Relaxed structures: SrPt4P6

In SrPt4P6, one Sr atom in 4 was replaced by Y or La. All runs used one cell of 44 atoms, in which the atoms and the lattice relaxed.

SrPt4P6 (C2/c), relaxed in optPBE-vdW (VASP):
{"group": "C2/c", "cell": {"a": 8.386, "b": 8.108, "c": 11.619, "beta": 90.63}, "sites": [["P", "8f", 0.1094, 0.4794, 0.6947], ["P", "8f", 0.1376, 0.2462, 0.9489], ["P", "8f", 0.2494, 0.3649, 0.4471], ["Pt", "4a", 0, 0, 0], ["Pt", "4b", 0, 0.5, 0], ["Pt", "8f", 0.2144, 0.2076, 0.7502], ["Sr", "4e", 0, 0.099, 0.25]]}

SrPt4P6 (C2/c), relaxed in r2SCAN+D3(BJ) (our DFT code):
{"group": "C2/c", "cell": {"a": 8.255, "b": 7.981, "c": 11.438, "beta": 90.68}, "sites": [["P", "8f", 0.1097, 0.4795, 0.6948], ["P", "8f", 0.1373, 0.2463, 0.9489], ["P", "8f", 0.2494, 0.3652, 0.4471], ["Pt", "4a", 0, 0, 0], ["Pt", "4b", 0, 0.5, 0], ["Pt", "8f", 0.214, 0.2072, 0.7502], ["Sr", "4e", 0, 0.1008, 0.25]]}

SrPt4P6 (C2/c), relaxed in HSE06 (our DFT code):
{"group": "C2/c", "cell": {"a": 8.267, "b": 7.987, "c": 11.447, "beta": 90.72}, "sites": [["P", "8f", 0.1095, 0.4781, 0.6946], ["P", "8f", 0.1374, 0.2465, 0.9488], ["P", "8f", 0.2491, 0.3655, 0.4474], ["Pt", "4a", 0, 0, 0], ["Pt", "4b", 0, 0.5, 0], ["Pt", "8f", 0.214, 0.2065, 0.75], ["Sr", "4e", 0, 0.1023, 0.25]]}

Y substituting for Sr in SrPt4P6 (C2/c), 1 in 4, relaxed in r2SCAN (our DFT code):
{"group": "C2", "cell": {"a": 24.33, "b": 8.024, "c": 8.27, "beta": 109.23}, "sites": [["P", "4c", 0.0277, 0.3935, 0.6381], ["P", "4c", 0.0279, 0.8934, 0.1357], ["P", "4c", 0.0985, 0.2408, 0.3493], ["P", "4c", 0.0986, 0.7402, 0.8507], ["P", "4c", 0.0992, 0.629, 0.4613], ["P", "4c", 0.0995, 0.1296, 0.9625], ["P", "4c", 0.1502, 0.6227, 0.2871], ["P", "4c", 0.1505, 0.1219, 0.7879], ["P", "4c", 0.1512, 0.5108, 0.9017], ["P", "4c", 0.1514, 0.0111, 0.4018], ["P", "4c", 0.2223, 0.3562, 0.6125], ["P", "4c", 0.2226, 0.8564, 0.1128], ["Pt", "4c", 0, 0.6598, 0.2751], ["Pt", "4c", 0.0002, 0.168, 0.7871], ["Pt", "4c", 0.1222, 0.3785, 0.1224], ["Pt", "4c", 0.1241, 0.8756, 0.6245], ["Pt", "4c", 0.1249, 0.3759, 0.6253], ["Pt", "4c", 0.1252, 0.8765, 0.1255], ["Pt", "4c", 0.2497, 0.5833, 0.463], ["Pt", "4c", 0.25, 0.0833, 0.9636], ["Sr", "2b", 0, 0.9717, 0.5], ["Sr", "4c", 0.2498, 0.2759, 0.2499], ["Y", "2a", 0, 0.464, 0]]}

Y substituting for Sr in SrPt4P6 (C2/c), 1 in 4, relaxed in PBEsol (our DFT code):
{"group": "C2", "cell": {"a": 24.151, "b": 7.987, "c": 8.215, "beta": 109.18}, "sites": [["P", "4c", 0.0278, 0.3945, 0.6393], ["P", "4c", 0.028, 0.8948, 0.1369], ["P", "4c", 0.0987, 0.2421, 0.3491], ["P", "4c", 0.0987, 0.7416, 0.8505], ["P", "4c", 0.0992, 0.629, 0.4623], ["P", "4c", 0.0995, 0.1295, 0.9636], ["P", "4c", 0.1502, 0.623, 0.2858], ["P", "4c", 0.1506, 0.1221, 0.7866], ["P", "4c", 0.151, 0.5096, 0.9018], ["P", "4c", 0.1514, 0.0098, 0.4022], ["P", "4c", 0.2222, 0.3551, 0.611], ["P", "4c", 0.2225, 0.8552, 0.1114], ["Pt", "4c", 0.0001, 0.6618, 0.2774], ["Pt", "4c", 0.0002, 0.1699, 0.7901], ["Pt", "4c", 0.1221, 0.3787, 0.1222], ["Pt", "4c", 0.1241, 0.8756, 0.6245], ["Pt", "4c", 0.1249, 0.376, 0.6252], ["Pt", "4c", 0.1253, 0.8767, 0.1256], ["Pt", "4c", 0.2496, 0.5812, 0.4596], ["Pt", "4c", 0.25, 0.5812, 0.0397], ["Sr", "2b", 0, 0.9761, 0.5], ["Sr", "4c", 0.2497, 0.2701, 0.2498], ["Y", "2a", 0, 0.4689, 0]]}

Y substituting for Sr in SrPt4P6 (C2/c), 1 in 4, relaxed in optPBE-vdW (VASP):
{"group": "C2", "cell": {"a": 24.593, "b": 8.115, "c": 8.355, "beta": 109.24}, "sites": [["P", "4c", 0.0277, 0.3932, 0.638], ["P", "4c", 0.0279, 0.8934, 0.1355], ["P", "4c", 0.0985, 0.2407, 0.3494], ["P", "4c", 0.0986, 0.74, 0.8509], ["P", "4c", 0.0993, 0.629, 0.4612], ["P", "4c", 0.0995, 0.1296, 0.9624], ["P", "4c", 0.1502, 0.6229, 0.287], ["P", "4c", 0.1505, 0.1221, 0.7879], ["P", "4c", 0.1511, 0.5111, 0.9016], ["P", "4c", 0.1514, 0.0114, 0.4017], ["P", "4c", 0.2224, 0.3564, 0.6125], ["P", "4c", 0.2226, 0.8566, 0.1128], ["Pt", "4c", 0.0001, 0.6591, 0.2744], ["Pt", "4c", 0.0002, 0.168, 0.7874], ["Pt", "4c", 0.1219, 0.3788, 0.1221], ["Pt", "4c", 0.1241, 0.8756, 0.6245], ["Pt", "4c", 0.125, 0.376, 0.6253], ["Pt", "4c", 0.1253, 0.8766, 0.1255], ["Pt", "4c", 0.2497, 0.5835, 0.4624], ["Pt", "4c", 0.25, 0.5835, 0.0369], ["Sr", "2b", 0, 0.9698, 0.5], ["Sr", "4c", 0.2495, 0.2763, 0.2497], ["Y", "2a", 0, 0.4629, 0]]}

Y substituting for Sr in SrPt4P6 (C2/c), 1 in 4, relaxed in r2SCAN+D3(BJ) (our DFT code):
{"group": "C2", "cell": {"a": 24.201, "b": 7.99, "c": 8.226, "beta": 109.21}, "sites": [["P", "4c", 0.0277, 0.6434, 0.1383], ["P", "4c", 0.0279, 0.1434, 0.636], ["P", "4c", 0.0986, 0.4909, 0.8493], ["P", "4c", 0.0987, 0.9904, 0.3507], ["P", "4c", 0.0993, 0.8789, 0.9616], ["P", "4c", 0.0996, 0.3795, 0.4628], ["P", "4c", 0.1502, 0.8728, 0.7868], ["P", "4c", 0.1505, 0.372, 0.2876], ["P", "4c", 0.1511, 0.7607, 0.4017], ["P", "4c", 0.1514, 0.2609, 0.9018], ["P", "4c", 0.2224, 0.6063, 0.1122], ["P", "4c", 0.2226, 0.1064, 0.6125], ["Pt", "4c", 0.0001, 0.9102, 0.776], ["Pt", "4c", 0.0002, 0.4182, 0.2878], ["Pt", "4c", 0.1222, 0.6285, 0.6225], ["Pt", "4c", 0.1241, 0.1256, 0.1245], ["Pt", "4c", 0.1249, 0.6259, 0.1253], ["Pt", "4c", 0.1253, 0.1265, 0.6256], ["Pt", "4c", 0.2497, 0.833, 0.9621], ["Pt", "4c", 0.25, 0.333, 0.4627], ["Sr", "2a", 0, 0.2228, 0], ["Sr", "4c", 0.2497, 0.5245, 0.7499], ["Y", "2b", 0, 0.7153, 0.5]]}

Y substituting for Sr in SrPt4P6 (C2/c), 1 in 4, relaxed in HSE06 (our DFT code):
{"group": "C2", "cell": {"a": 24.206, "b": 7.999, "c": 8.236, "beta": 109.21}, "sites": [["P", "4c", 0.0278, 0.6449, 0.1384], ["P", "4c", 0.0279, 0.145, 0.6361], ["P", "4c", 0.0988, 0.9907, 0.3509], ["P", "4c", 0.0988, 0.4914, 0.8492], ["P", "4c", 0.0993, 0.8786, 0.9616], ["P", "4c", 0.0996, 0.3793, 0.4631], ["P", "4c", 0.1501, 0.8728, 0.7866], ["P", "4c", 0.1505, 0.372, 0.2875], ["P", "4c", 0.1508, 0.76, 0.4013], ["P", "4c", 0.1512, 0.2604, 0.9015], ["P", "4c", 0.2223, 0.6044, 0.1122], ["P", "4c", 0.2225, 0.1045, 0.6125], ["Pt", "4c", 0, 0.9115, 0.7769], ["Pt", "4c", 0.0001, 0.4198, 0.2892], ["Pt", "4c", 0.1222, 0.6284, 0.6224], ["Pt", "4c", 0.1241, 0.1255, 0.1245], ["Pt", "4c", 0.1249, 0.6257, 0.1253], ["Pt", "4c", 0.1252, 0.1263, 0.6255], ["Pt", "4c", 0.2498, 0.8318, 0.9618], ["Pt", "4c", 0.2499, 0.8317, 0.5375], ["Sr", "2a", 0, 0.2273, 0], ["Sr", "4c", 0.2498, 0.5217, 0.7499], ["Y", "2b", 0, 0.7201, 0.5]]}

La substituting for Sr in SrPt4P6 (C2/c), 1 in 4, relaxed in r2SCAN (our DFT code):
{"group": "C2", "cell": {"a": 24.373, "b": 8.027, "c": 8.299, "beta": 109.3}, "sites": [["La", "2a", 0, 0.4682, 0], ["P", "4c", 0.0279, 0.8947, 0.1361], ["P", "4c", 0.028, 0.3931, 0.6364], ["P", "4c", 0.0988, 0.2403, 0.3496], ["P", "4c", 0.0991, 0.7408, 0.8493], ["P", "4c", 0.0997, 0.6291, 0.4618], ["P", "4c", 0.0997, 0.1292, 0.9619], ["P", "4c", 0.1506, 0.1216, 0.7875], ["P", "4c", 0.1507, 0.6225, 0.2879], ["P", "4c", 0.1514, 0.0104, 0.4016], ["P", "4c", 0.1514, 0.5106, 0.9012], ["P", "4c", 0.2225, 0.356, 0.6128], ["P", "4c", 0.2226, 0.8561, 0.1129], ["Pt", "4c", 0.0001, 0.6628, 0.2796], ["Pt", "4c", 0.0002, 0.1662, 0.7845], ["Pt", "4c", 0.1237, 0.3777, 0.1235], ["Pt", "4c", 0.1244, 0.8757, 0.6242], ["Pt", "4c", 0.1251, 0.3755, 0.625], ["Pt", "4c", 0.1252, 0.8759, 0.1251], ["Pt", "4c", 0.2499, 0.5832, 0.4638], ["Pt", "4c", 0.2499, 0.0833, 0.9639], ["Sr", "2b", 0, 0.9714, 0.5], ["Sr", "4c", 0.2497, 0.7755, 0.7497]]}

La substituting for Sr in SrPt4P6 (C2/c), 1 in 4, relaxed in PBEsol (our DFT code):
{"group": "C2", "cell": {"a": 24.201, "b": 7.984, "c": 8.247, "beta": 109.26}, "sites": [["La", "2a", 0, 0.4707, 0], ["P", "4c", 0.0281, 0.8959, 0.1373], ["P", "4c", 0.0281, 0.3943, 0.6377], ["P", "4c", 0.0989, 0.2418, 0.3494], ["P", "4c", 0.0991, 0.7422, 0.8491], ["P", "4c", 0.0995, 0.629, 0.4623], ["P", "4c", 0.0996, 0.1291, 0.9625], ["P", "4c", 0.1507, 0.122, 0.7864], ["P", "4c", 0.1508, 0.623, 0.2868], ["P", "4c", 0.1513, 0.0092, 0.4018], ["P", "4c", 0.1513, 0.5095, 0.9014], ["P", "4c", 0.2224, 0.3551, 0.6114], ["P", "4c", 0.2225, 0.8552, 0.1115], ["Pt", "4c", 0.0001, 0.6642, 0.2809], ["Pt", "4c", 0.0002, 0.1678, 0.7865], ["Pt", "4c", 0.1236, 0.378, 0.1232], ["Pt", "4c", 0.1244, 0.8759, 0.624], ["Pt", "4c", 0.1251, 0.3758, 0.6249], ["Pt", "4c", 0.1252, 0.8762, 0.1251], ["Pt", "4c", 0.2499, 0.5814, 0.4608], ["Pt", "4c", 0.2499, 0.0814, 0.9609], ["Sr", "2b", 0, 0.9746, 0.5], ["Sr", "4c", 0.2497, 0.7704, 0.7497]]}

La substituting for Sr in SrPt4P6 (C2/c), 1 in 4, relaxed in optPBE-vdW (VASP):
{"group": "C2", "cell": {"a": 24.638, "b": 8.117, "c": 8.387, "beta": 109.31}, "sites": [["La", "2a", 0, 0.4664, 0], ["P", "4c", 0.0279, 0.8945, 0.1359], ["P", "4c", 0.028, 0.393, 0.6364], ["P", "4c", 0.0988, 0.2402, 0.3497], ["P", "4c", 0.0991, 0.7406, 0.8494], ["P", "4c", 0.0996, 0.6291, 0.4615], ["P", "4c", 0.0997, 0.1292, 0.9617], ["P", "4c", 0.1506, 0.1218, 0.7876], ["P", "4c", 0.1506, 0.6227, 0.2879], ["P", "4c", 0.1514, 0.5109, 0.9012], ["P", "4c", 0.1514, 0.0107, 0.4015], ["P", "4c", 0.2225, 0.3562, 0.6128], ["P", "4c", 0.2226, 0.8563, 0.113], ["Pt", "4c", 0, 0.6623, 0.2791], ["Pt", "4c", 0.0002, 0.1661, 0.7848], ["Pt", "4c", 0.1236, 0.3779, 0.1233], ["Pt", "4c", 0.1244, 0.8758, 0.6241], ["Pt", "4c", 0.1251, 0.3755, 0.625], ["Pt", "4c", 0.1252, 0.876, 0.1252], ["Pt", "4c", 0.2499, 0.5834, 0.4634], ["Pt", "4c", 0.2499, 0.0835, 0.9635], ["Sr", "2b", 0, 0.9699, 0.5], ["Sr", "4c", 0.2497, 0.7762, 0.7497]]}

La substituting for Sr in SrPt4P6 (C2/c), 1 in 4, relaxed in r2SCAN+D3(BJ) (our DFT code):
{"group": "C2", "cell": {"a": 24.245, "b": 7.991, "c": 8.257, "beta": 109.28}, "sites": [["La", "2b", 0, 0.7195, 0.5], ["P", "4c", 0.0279, 0.1447, 0.6364], ["P", "4c", 0.028, 0.6431, 0.1366], ["P", "4c", 0.0989, 0.4905, 0.8496], ["P", "4c", 0.0991, 0.991, 0.3492], ["P", "4c", 0.0997, 0.879, 0.962], ["P", "4c", 0.0998, 0.3791, 0.462], ["P", "4c", 0.1506, 0.3717, 0.2872], ["P", "4c", 0.1507, 0.8727, 0.7877], ["P", "4c", 0.1514, 0.2602, 0.9015], ["P", "4c", 0.1514, 0.7605, 0.4012], ["P", "4c", 0.2225, 0.6061, 0.1125], ["P", "4c", 0.2226, 0.1062, 0.6126], ["Pt", "4c", 0.0001, 0.9132, 0.7805], ["Pt", "4c", 0.0002, 0.4164, 0.2851], ["Pt", "4c", 0.1237, 0.6277, 0.6235], ["Pt", "4c", 0.1244, 0.1258, 0.1241], ["Pt", "4c", 0.1251, 0.6255, 0.125], ["Pt", "4c", 0.1252, 0.1259, 0.6251], ["Pt", "4c", 0.2498, 0.8329, 0.963], ["Pt", "4c", 0.2499, 0.3329, 0.4631], ["Sr", "2a", 0, 0.2225, 0], ["Sr", "4c", 0.2497, 0.0242, 0.2497]]}

La substituting for Sr in SrPt4P6 (C2/c), 1 in 4, relaxed in HSE06 (our DFT code):
{"group": "C2", "cell": {"a": 24.256, "b": 8.001, "c": 8.266, "beta": 109.3}, "sites": [["La", "2a", 0, 0.4735, 0], ["P", "4c", 0.028, 0.8961, 0.1365], ["P", "4c", 0.028, 0.3945, 0.6368], ["P", "4c", 0.0991, 0.241, 0.3496], ["P", "4c", 0.0993, 0.7414, 0.8494], ["P", "4c", 0.0997, 0.6287, 0.4619], ["P", "4c", 0.0997, 0.1289, 0.962], ["P", "4c", 0.1506, 0.6227, 0.2874], ["P", "4c", 0.1506, 0.1219, 0.7872], ["P", "4c", 0.1512, 0.5099, 0.9009], ["P", "4c", 0.1512, 0.0098, 0.4012], ["P", "4c", 0.2224, 0.3543, 0.6124], ["P", "4c", 0.2225, 0.8545, 0.1126], ["Pt", "4c", 0, 0.6645, 0.7187], ["Pt", "4c", 0.0001, 0.1675, 0.7858], ["Pt", "4c", 0.1237, 0.3776, 0.1233], ["Pt", "4c", 0.1244, 0.8758, 0.624], ["Pt", "4c", 0.1251, 0.3754, 0.6249], ["Pt", "4c", 0.1252, 0.8758, 0.125], ["Pt", "4c", 0.2499, 0.5817, 0.4626], ["Pt", "4c", 0.25, 0.5818, 0.0372], ["Sr", "2b", 0, 0.9759, 0.5], ["Sr", "4c", 0.2496, 0.7715, 0.7495]]}
